Relaxed structures: Rb2ZnGe

One point defect at a time was put into Rb2ZnGe: Ge vacancy; Rb interstitial; Li interstitial. The perfect cell has 32 atoms. Its lattice was held, and the atoms relaxed.

Rb2ZnGe (Cmcm), relaxed in PBEsol:
{"group": "Cmcm", "cell": {"a": 10.838, "b": 7.842, "c": 6.311}, "sites": [["Ge", "4c", 0, 0.2305, 0.75], ["Rb", "8g", 0.1677, 0.3525, 0.25], ["Zn", "4a", 0, 0, 0]]}

A neutral Ge vacancy in Rb2ZnGe (Cmcm), 32-atom cell, spin-polarized, relaxed in r2SCAN:
{"group": "Amm2", "cell": {"a": 10.964, "b": 12.795, "c": 15.798}, "sites": [["Ge", "2a", 0, 0, 0.2653], ["Ge", "2a", 0, 0, 0.7609], ["Ge", "2b", 0.5, 0, 0.5063], ["Ge", "4d", 0, 0.2473, 0.9896], ["Ge", "4e", 0.5, 0.2474, 0.2284], ["Rb", "4c", 0.1658, 0, 0.5517], ["Rb", "4c", 0.1698, 0, 0.0552], ["Rb", "4c", 0.3301, 0, 0.7904], ["Rb", "4c", 0.3304, 0, 0.308], ["Rb", "8f", 0.1662, 0.2474, 0.1995], ["Rb", "8f", 0.3321, 0.2478, 0.4493], ["Zn", "4d", 0, 0.123, 0.8757], ["Zn", "4d", 0, 0.1266, 0.3771], ["Zn", "4e", 0.5, 0.0951, 0.1351], ["Zn", "4e", 0.5, 0.1231, 0.6201]]}

A neutral Ge vacancy in Rb2ZnGe (Cmcm), 32-atom cell, spin-polarized, relaxed in PBEsol (doubtful):
{"group": "Amm2", "cell": {"a": 10.838, "b": 12.621, "c": 15.683}, "sites": [["Ge", "2a", 0, 0, 0.2609], ["Ge", "2a", 0, 0, 0.7596], ["Ge", "2b", 0.5, 0, 0.5066], ["Ge", "4d", 0, 0.2492, 0.9914], ["Ge", "4e", 0.5, 0.2447, 0.2322], ["Rb", "4c", 0.1667, 0, 0.5525], ["Rb", "4c", 0.1703, 0, 0.0542], ["Rb", "4c", 0.3292, 0, 0.7911], ["Rb", "4c", 0.3298, 0, 0.3068], ["Rb", "8f", 0.1666, 0.2478, 0.1997], ["Rb", "8f", 0.3304, 0.2471, 0.4492], ["Zn", "4d", 0, 0.1239, 0.876], ["Zn", "4d", 0, 0.1248, 0.3764], ["Zn", "4e", 0.5, 0.0969, 0.1319], ["Zn", "4e", 0.5, 0.1252, 0.6213]]}

A neutral Rb interstitial in Rb2ZnGe (Cmcm), 32-atom cell, spin-polarized, relaxed in r2SCAN:
33
Lattice="0 7.8992 6.3975 0 -7.8992 6.3975 10.9636 0 0" pbc="T T T"
Zn 10.925 -0.097 0.113
Rb 3.849 -1.217 1.616
Ge 0.146 -1.857 1.73
Rb 7.491 -1.119 1.651
Zn 0.053 -0.04 3.303
Rb 3.53 2.614 4.503
Rb 1.841 -3.305 4.602
Ge 5.683 -2.42 4.605
Rb 7.223 1.017 4.74
Rb 9.234 -2.969 4.758
Ge 10.921 1.839 4.802
Rb 9.146 5.059 4.785
Rb 1.631 5.41 4.931
Ge 5.672 5.628 4.935
Rb 3.133 -0.339 5.556
Zn 10.85 -0.041 6.307
Zn 5.619 -4.023 6.366
Zn 5.726 3.864 6.59
Rb 1.755 -5.27 7.821
Ge 0.27 -1.913 7.789
Rb 7.549 -1.157 7.828
Ge 5.338 1.848 7.857
Rb 9.051 2.786 7.946
Ge 5.567 -5.743 8.029
Rb 9.167 -5.135 7.997
Rb 1.754 2.614 7.984
Rb 3.918 -1.494 8.495
Zn 0.044 -0.146 9.397
Zn 5.539 3.699 9.398
Zn 5.993 -3.898 9.532
Ge 0.051 1.52 11.132
Rb 7.416 1.066 11.166
Rb 3.852 1.094 11.253

A neutral Rb interstitial in Rb2ZnGe (Cmcm), 32-atom cell, spin-polarized, relaxed in PBEsol:
33
Lattice="0 7.8417 6.3107 0 -7.8417 6.3107 10.8384 0 0" pbc="T T T"
Zn 10.791 -0.093 0.131
Rb 3.799 -1.219 1.601
Rb 7.433 -1.121 1.63
Ge 0.158 -1.888 1.713
Zn 0.045 -0.041 3.254
Rb 3.489 2.639 4.448
Rb 1.833 -3.288 4.552
Ge 5.626 -2.35 4.558
Rb 9.123 -2.945 4.695
Rb 7.132 1.019 4.683
Ge 10.788 1.856 4.734
Rb 9.036 5.021 4.727
Rb 1.609 5.403 4.86
Ge 5.612 5.62 4.858
Rb 3.072 -0.306 5.443
Zn 10.715 -0.041 6.227
Zn 5.562 -4.007 6.267
Zn 5.678 3.844 6.5
Rb 1.733 -5.248 7.716
Ge 0.28 -1.936 7.68
Rb 7.482 -1.153 7.734
Ge 5.266 1.828 7.761
Rb 8.941 2.752 7.84
Ge 5.494 -5.74 7.917
Rb 9.047 -5.102 7.893
Rb 1.735 2.584 7.871
Rb 3.879 -1.517 8.337
Zn 0.032 -0.14 9.258
Zn 5.48 3.678 9.304
Zn 5.943 -3.877 9.395
Rb 7.346 1.049 11.02
Ge 0.043 1.539 10.984
Rb 3.789 1.074 11.085

A neutral Li interstitial in Rb2ZnGe (Cmcm), 32-atom cell, spin-polarized, relaxed in r2SCAN:
33
Lattice="0 7.8992 6.3975 0 -7.8992 6.3975 10.9636 0 0" pbc="T T T"
Zn 10.927 -0.048 0.063
Rb 3.681 -1.228 1.456
Ge 0.051 -1.828 1.669
Rb 7.394 -1.018 1.706
Ge 5.282 2.042 2.034
Zn 10.889 -0.027 3.238
Rb 1.77 -3.077 4.798
Rb 9.14 -2.876 4.798
Ge 5.517 -2.672 4.798
Rb 3.321 0.259 4.798
Rb 7.292 1.006 4.798
Ge 10.871 1.798 4.798
Li 4.599 3.095 4.798
Rb 1.693 5.151 4.798
Rb 9.052 5.151 4.798
Ge 5.548 5.825 4.798
Zn 10.889 -0.027 6.358
Zn 5.774 4.216 6.618
Zn 5.409 -4.123 6.722
Ge 5.282 2.042 7.562
Ge 0.051 -1.828 7.927
Rb 7.394 -1.018 7.89
Rb 1.757 2.705 7.895
Rb 9.044 -5.074 8.027
Rb 9.044 2.825 7.966
Rb 1.757 -5.194 8.098
Rb 3.681 -1.228 8.14
Zn 5.409 3.776 9.271
Zn 5.774 -3.683 9.375
Zn 10.927 -0.048 9.533
Rb 7.222 1.246 11.196
Rb 3.655 1.253 11.196
Ge 10.888 1.676 11.196

A neutral Li interstitial in Rb2ZnGe (Cmcm), 32-atom cell, spin-polarized, relaxed in PBEsol:
33
Lattice="0 7.8417 6.3107 0 -7.8417 6.3107 10.8384 0 0" pbc="T T T"
Zn 10.798 -0.04 0.061
Rb 3.642 -1.272 1.435
Ge 0.054 -1.83 1.661
Rb 7.326 -1.055 1.713
Ge 5.252 1.994 1.872
Zn 10.767 -0.015 3.222
Rb 1.786 -3.044 4.733
Rb 9.05 -2.859 4.733
Ge 5.512 -2.463 4.733
Rb 3.294 0.301 4.733
Rb 7.19 1.105 4.733
Ge 10.794 1.86 4.733
Li 4.312 3.165 4.733
Rb 8.904 5.115 4.733
Rb 1.574 5.166 4.733
Ge 5.433 5.728 4.733
Zn 10.767 -0.015 6.244
Zn 5.376 -4.064 6.525
Zn 5.725 4.09 6.521
Ge 5.252 1.994 7.594
Ge 0.054 -1.83 7.805
Rb 7.326 -1.055 7.753
Rb 1.762 2.686 7.793
Rb 8.972 -5.053 7.892
Rb 8.972 2.789 7.885
Rb 1.762 -5.156 7.984
Rb 3.642 -1.272 8.031
Zn 5.725 -3.752 9.256
Zn 5.376 3.778 9.251
Zn 10.798 -0.04 9.405
Rb 3.572 1.169 11.044
Rb 7.164 1.165 11.044
Ge 10.758 1.71 11.044
